Relaxed structures: TaNbCN

In TaNbCN, one Ta atom in 9 was replaced by Ti or Pb. All runs used one cell of 36 atoms, in which the atoms and the lattice relaxed.

TaNbCN (P3m1), relaxed in PBE (VASP):
{"group": "P3m1", "cell": {"a": 3.035, "c": 5.499}, "sites": [["C", "1a", 0, 0, 0.5007], ["N", "1a", 0, 0, 0.9989], ["Nb", "1c", "2/3", "1/3", 0.2563], ["Ta", "1b", "1/3", "2/3", 0.7441]]}

Ti substituting for Ta in TaNbCN (P3m1), 1 in 9, relaxed in PBE (VASP):
{"group": "R3m", "cell": {"a": 9.101, "c": 16.435}, "sites": [["C", "9b", 0.2218, 0.1109, 0.6112], ["C", "9b", 0.222, 0.444, 0.6112], ["C", "9b", 0.2222, 0.4444, 0.9453], ["N", "9b", 0.2214, 0.1107, 0.1113], ["N", "9b", 0.2216, 0.4433, 0.1104], ["N", "9b", 0.222, 0.444, 0.4437], ["Nb", "9b", 0.1105, 0.2211, 0.5287], ["Nb", "9b", 0.111, 0.222, 0.198], ["Nb", "9b", 0.1111, 0.2222, 0.8632], ["Ta", "3a", 0, 0, 0.0262], ["Ta", "3a", 0, 0, 0.6921], ["Ta", "18c", 0.0003, 0.3346, 0.6923], ["Ti", "3a", 0, 0, 0.359]]}

Pb substituting for Ta in TaNbCN (P3m1), 1 in 9, relaxed in PBE (VASP):
{"group": "R3m", "cell": {"a": 9.223, "c": 16.512}, "sites": [["C", "9b", 0.2132, 0.4264, 0.9421], ["C", "9b", 0.2221, 0.4442, 0.6098], ["C", "9b", 0.2222, 0.4444, 0.2783], ["N", "9b", 0.2055, 0.4111, 0.1164], ["N", "9b", 0.2201, 0.11, 0.1114], ["N", "9b", 0.2208, 0.4417, 0.442], ["Nb", "9b", 0.1084, 0.2167, 0.8612], ["Nb", "9b", 0.1091, 0.2182, 0.2005], ["Nb", "9b", 0.1104, 0.2207, 0.5282], ["Pb", "3a", 0, 0, 0.3642], ["Ta", "3a", 0, 0, 0.0263], ["Ta", "3a", 0, 0, 0.6913], ["Ta", "18c", 0.0073, 0.3377, 0.6914]]}
